Relaxed structures: Si3CGe2

One point defect at a time was put into Si3CGe2: C vacancy; Si vacancy (next to 2 Ge and 2 Si); Si-on-Ge antisite. The perfect cell has 30 atoms. Its lattice was held, and the atoms relaxed.

Si3CGe2 (I-4m2), relaxed in PBEsol (Quantum ESPRESSO):
{"group": "I-4m2", "cell": {"a": 3.657, "c": 15.716}, "sites": [["C", "2d", 0, 0.5, 0.75], ["Ge", "4e", 0, 0, 0.1823], ["Si", "2b", 0, 0, 0.5], ["Si", "4f", 0, 0.5, 0.0889]]}

A neutral C vacancy in Si3CGe2 (I-4m2), 30-atom cell, relaxed in PBEsol (Quantum ESPRESSO):
{"group": "I-4", "cell": {"a": 8.178, "c": 15.716}, "sites": [["C", "8g", 0.0872, 0.7034, 0.5027], ["Ge", "4f", 0, 0.5, 0.5712], ["Ge", "8g", 0.1029, 0.1976, 0.4318], ["Ge", "8g", 0.1052, 0.2094, 0.0543], ["Si", "2c", 0, 0.5, 0.25], ["Si", "4e", 0, 0, 0.337], ["Si", "8g", 0.092, 0.7023, 0.1581], ["Si", "8g", 0.0999, 0.1981, 0.7528], ["Si", "8g", 0.1064, 0.7072, 0.8394]]}

A neutral Si vacancy (next to 2 Ge and 2 Si) in Si3CGe2 (I-4m2), 30-atom cell, relaxed in PBEsol (Quantum ESPRESSO):
29
Lattice="-7.3148 3.6574 0 3.6574 7.3148 0 1.8287 -5.4861 -7.8581" pbc="T T T"
Si 0.029 -3.802 -7.852
Si -0.029 3.802 -7.852
Si 1.887 -3.65 -6.474
Si 1.865 -0.059 -6.515
Si -1.865 0.059 -6.515
Si -1.887 3.65 -6.474
Si 1.829 3.657 -6.468
Ge -1.866 -1.772 -5.03
Ge 1.866 1.772 -5.03
Ge -1.829 5.486 -4.973
Ge 1.768 -1.842 -4.95
Ge -1.768 1.842 -4.95
C -0.06 -1.791 -3.916
C -3.657 1.829 -3.888
C 0.06 1.791 -3.916
C -3.662 5.486 -3.928
C 0.005 5.486 -3.928
Ge 0.375 3.638 -2.889
Ge 3.282 3.677 -2.889
Ge 0 0 -2.826
Ge -3.568 3.675 -2.839
Ge -0.09 7.297 -2.839
Si -1.602 3.584 -1.405
Si -2.055 7.388 -1.405
Si -5.438 3.933 -1.337
Si 1.781 7.039 -1.337
Si 1.835 4.967 -0.046
Si -1.829 5.486 -0.031
Si -5.492 6.005 -0.046

A neutral Si-on-Ge antisite in Si3CGe2 (I-4m2), 30-atom cell, relaxed in PBEsol (Quantum ESPRESSO):
30
Lattice="-7.3148 3.6574 0 3.6574 7.3148 0 1.8287 -5.4861 -7.8581" pbc="T T T"
Si 0 -3.657 -7.852
Si 1.845 -3.65 -6.473
Si -1.824 -0.008 -6.454
Si 1.829 0 -6.451
Si 1.812 3.65 -6.473
Si -1.834 3.666 -6.454
Ge -1.836 -1.847 -4.988
Ge 1.829 -1.838 -4.985
Ge -1.829 1.829 -4.994
Ge 1.828 1.838 -4.985
Ge -1.822 5.504 -4.988
C -0.003 -1.908 -3.898
C -3.653 1.844 -3.926
C -0.004 1.813 -3.926
C 0 5.486 -3.922
C -3.655 5.565 -3.898
Ge -0.008 -0.03 -2.859
Ge 0.011 3.65 -2.854
Ge -3.649 3.687 -2.859
Si -3.657 7.315 -2.918
Ge -0.011 7.322 -2.854
Si -5.486 3.657 -1.401
Si -1.819 3.664 -1.386
Si 1.888 3.657 -1.435
Si -1.888 7.316 -1.435
Si 1.819 7.308 -1.386
Si -5.471 5.494 -0.016
Si -1.828 5.505 -0.001
Si 1.828 5.467 -0.001
Si -1.844 9.135 -0.016
